Crystal record: Rb2MoWFe2As4 (P-4m2)

Rb2MoWFe2As4 was built from RbMoFeAs2 (I-4m2; itself made from RbFe2As2 by substitution) by making a 1 + 1 superlattice of Mo and W (001) planes.

Structure relaxed by PBEsol in the program VASP. Also run on that structure: r2SCAN (VASP). Relaxed separately: the machine-learned potential SevenNet-l3i5.

Computing times, on virtual CPUs of a shared server
Method | k-points | One run
PBEsol (VASP) | 9×9×2 | 2.9 min on 6 CPUs
r2SCAN (VASP) | 9×9×2 | 7.1 min on 6 CPUs
SevenNet-l3i5 | n/a | under 1 s on 1 CPU
One run is the wall time to compute the 10-atom cell from scratch, at fixed geometry with those k-points, plus any analysis of its bands, orbitals and charges, which differs between methods.

The density of states is a broadened average over interpolated bands, and can be 20% or more from the value at the Fermi level itself. The spins were started parallel, and another order may lie lower.

Formation energy (eV/atom): PBEsol gives −0.213, SevenNet-l3i5 gives −0.252
Spin moment per atom (μB): PBEsol gives 0.32, r2SCAN gives 0.34
Volume per atom (Å³): PBEsol gives 21.56, SevenNet-l3i5 gives 23.33
Bulk modulus (GPa): SevenNet-l3i5 gives 43
Density of states within 0.4 eV of E_F (states/eV per atom): PBEsol gives 0.54, r2SCAN gives 0.41

It has no band gap in PBEsol, and the states at the Fermi level are mainly Fe d and Mo d.

At 0 K, SevenNet-l3i5 finds a vibration that is very soft or unstable.

The crystal is tetragonal (P-4m2). Its primitive cell in fractional coordinates:
a, b, c = 3.733, 3.733, 15.471 Å; α, β, γ = 90°, 90°, 90°
Fe 0.5 0 0.25
Fe 0 0.5 0.75
As 0 0 0.3565
As 0.5 0.5 0.8554
As 0.5 0.5 0.1435
As 0 0 0.6446
Rb 0 0 0.9989
Rb 0.5 0.5 0.5011
W 0 0.5 0.25
Mo 0.5 0 0.75